Computed properties of PuGa3 (Pm-3m)

PuGa3 was derived from PuAl3 (Pm-3m) by replacing Al by Ga.

How was it computed?
We optimised the atoms and lattice with plane-wave PBEsol in our DFT code, keeping the symmetry. We then ran the hybrid HSE06 (our DFT code) on the result.

Computing times, on virtual CPUs of a shared AMD EPYC server
Method | k-points | One run
PBEsol (our DFT code) | 8×8×8 | 60 s on 1 CPU
r2SCAN (our DFT code) | 8×8×8 | 81 s on 1 CPU
HSE06 (our DFT code) | 7×7×7 | 3.1 min on 16 CPUs
One run is the wall time to compute the 8-atom cell from scratch, at fixed geometry with those k-points, plus any analysis of its bands, orbitals and charges, which differs between methods.

Several 5f metals to which DFT gives moments, such as δ-Pu and UAl2, really have no magnetic order. Spin-orbit coupling is left out of the properties listed below, though it is strong in a 5f shell. Spin-orbit coupling splits 5f bands by about 1 eV, so the gaps, masses and densities of states of a method without it are rough. Energies that count from Pu use its fcc form with parallel spins, and not the stable α phase. PBEsol: Without a Hubbard U, the 5f levels lie too near the Fermi level, and PBEsol's volumes for magnetic 5f compounds are typically 4 to 5% below the measured ones. HSE06: A partly filled 5f shell can settle in one of several states, which need not be the lowest, nor the same in every cell. HSE06 tends to make a metal's bands too wide and its moments too large, so a GGA is often nearer to measurement. The density of states is a broadened average over interpolated bands, and can be 20% or more from the value at the Fermi level itself. Bulk PuGa3 was computed with one antiparallel order, which can lower its symmetry. At its relaxed geometry under PBEsol, the parallel order ends about 280 meV per magnetic atom higher, and no other order was tried.

Where are the atoms?
data_PuGa3
_symmetry_space_group_name_H-M 'Pm-3m'
_symmetry_Int_Tables_number 221
_cell_length_a 4.193
_cell_length_b 4.193
_cell_length_c 4.193
_cell_angle_alpha 90
_cell_angle_beta 90
_cell_angle_gamma 90
loop_
_atom_site_label
_atom_site_fract_x
_atom_site_fract_y
_atom_site_fract_z
Ga1 0 0.5 0.5
Pu1 0 0 0

What is known of its stability?
At 0 K, PBEsol finds no imaginary vibration at the zone centre.

What does the calculation predict?
Property | Method and value
Formation energy (eV/atom) | PBEsol gives −0.530
Volume per atom (Å³) | PBEsol gives 18.43
Bulk modulus (GPa) | PBEsol gives 88
Density of states within 0.4 eV of E_F (states/eV per atom) | PBEsol gives 1.08, HSE06 gives 0.54

It has no band gap in PBEsol, and the states at the Fermi level are mainly Pu f. It has none in HSE06 either. The machine-learned potential PET-OMat-S disagrees on the bulk modulus, giving 64 GPa. OFR2 in the program VASP has no result, as it failed a test of convergence.